Relaxed structures: In4P2AsSb

In In4P2AsSb, a fraction x of the In atoms was replaced by Al. Every composition used one cell of 8 atoms with 4 of these sites, and the atoms and the lattice relaxed.

Al2In2P2AsSb (Pmm2), relaxed in PBEsol:
{"group": "Pmm2", "cell": {"a": 4.181, "b": 8.277, "c": 5.872}, "sites": [["Al", "1a", 0, 0, 0.7153], ["Al", "1b", 0, 0.5, 0.7497], ["As", "1d", 0.5, 0.5, 0.9768], ["In", "2h", 0.5, 0.263, 0.2683], ["P", "2g", 0, 0.2575, 0.5201], ["Sb", "1c", 0.5, 0, 0.9814]]}
